Crystal record: Sc4Ir3RhPt4Zn4 (P-43m)

Sc4Ir3RhPt4Zn4 was derived from ScRhPtZn (F-43m) by replacing 75% of the Rh by Ir in an ordered pattern.

How was it computed?
VASP relaxed the cell in r2SCAN, with PBE PAW potentials (Sc_sv, Zn, Rh_pv, Ir, Pt), a 450 eV cutoff, Gaussian smearing of 0.1 eV. A copy was also relaxed with PBEsol (Quantum ESPRESSO) and the machine-learned potential PET-OMat-S.

Computing times, on virtual CPUs of a shared Intel Xeon server
Method | k-points | One run
r2SCAN (VASP) | 5×5×5 | not given
PBEsol (Quantum ESPRESSO) | 5×5×5 | 3 min on 8 CPUs
OFR2 (VASP) | 5×5×5 | not given
PET-OMat-S | n/a | under 1 s on 1 CPU
PBEsol+DMFT (w2dynamics) | 6×6×6 | not given
One run is the wall time to compute the 16-atom cell from scratch, at fixed geometry with those k-points, plus any analysis of its bands, orbitals and charges, which differs between methods. DMFT's k-points and times are for primitive cells, which can have fewer atoms, and one run covers its bands and all the iterations of its loop.

The density of states is a broadened average over interpolated bands, and can be 20% or more from the value at the Fermi level itself.

Where are the atoms?
The crystal is cubic (P-43m). Its primitive cell in fractional coordinates:
a, b, c = 6.261, 6.261, 6.261 Å; α, β, γ = 90°, 90°, 90°
Sc 0.9994 0.9994 0.0006
Sc 0.9994 0.5006 0.4994
Sc 0.5006 0.9994 0.4994
Sc 0.5006 0.5006 0.0006
Zn 0.4994 0.4994 0.5006
Zn 0.4994 0.0006 0.9994
Zn 0.0006 0.4994 0.9994
Zn 0.0006 0.0006 0.5006
Ir 0.25 0.75 0.75
Ir 0.25 0.25 0.25
Ir 0.75 0.25 0.75
Rh 0.75 0.75 0.25
Pt 0.75 0.25 0.25
Pt 0.75 0.75 0.75
Pt 0.25 0.25 0.75
Pt 0.25 0.75 0.25

What is known of its stability?
At 0 K, PET-OMat-S finds no imaginary vibration at the zone centre.

What does the calculation predict?
Method | Formation energy (eV/atom) | Volume per atom (Å³) | Bulk modulus (GPa) | Density of states within 0.4 eV of E_F (states/eV per atom)
r2SCAN | −0.866 | 15.34 | n/a | 0.35
PBEsol | −0.781 | 14.94 | n/a | 0.37
PET-OMat-S | −0.794 | 15.67 | 161 | n/a

It has no band gap in r2SCAN. Dynamical mean-field theory (PBEsol+DMFT in w2dynamics; U = 4.5 eV and J = 0.67 eV on Rh d) describes the paramagnet at 600 K. Such results depend on U and J. The paramagnet is a Fermi liquid. It has a mass enhancement of 1.0 and no large unscreened d moment.